Computed properties of HfZr3Si4S4 (I4mm)

This crystal was built from ZrSiS (P4/nmm) by replacing 25% of the Zr by Hf in an ordered pattern.

How was it computed?
Structure relaxed by PBE in our DFT code. Relaxed separately: the machine-learned potential PET-OMat-S+D3(BJ).

Computing times, on virtual CPUs of a shared Intel Xeon (Granite Rapids) server
Method | k-points | One run
PBE (our DFT code) | 5×5×5 | 56 s on 1 CPU
r2SCAN (VASP) | 5×5×5 | not given
PET-OMat-S+D3(BJ) | n/a | under 1 s on 1 CPU
One run is the wall time to compute the 12-atom cell from scratch, at fixed geometry with those k-points, plus any analysis of its bands, orbitals and charges, which differs between methods.

The formation energy's elemental references include the S8 molecule.

Where are the atoms?
data_HfZr3Si4S4
_symmetry_space_group_name_H-M 'I4mm'
_symmetry_Int_Tables_number 107
_cell_length_a 5.008
_cell_length_b 5.008
_cell_length_c 16.323
_cell_angle_alpha 90
_cell_angle_beta 90
_cell_angle_gamma 90
loop_
_atom_site_label
_atom_site_fract_x
_atom_site_fract_y
_atom_site_fract_z
Si1 0.2502 0.2502 0.2497
S1 0 0.5 0.061
S2 0 0 0.4402
S3 0 0 0.9392
Hf1 0 0 0.6162
Zr1 0 0 0.1161
Zr2 0 0.5 0.3839

What is known of its stability?
At 0 K, PBE finds no imaginary vibration at the zone centre.

What does the calculation predict?
Formation energy (eV/atom): PBE gives −1.203, PET-OMat-S+D3(BJ) gives −1.381
Volume per atom (Å³): PBE gives 17.06, PET-OMat-S+D3(BJ) gives 16.45
Bulk modulus (GPa): PBE gives 126, PET-OMat-S+D3(BJ) gives 132

It has no band gap in PBE.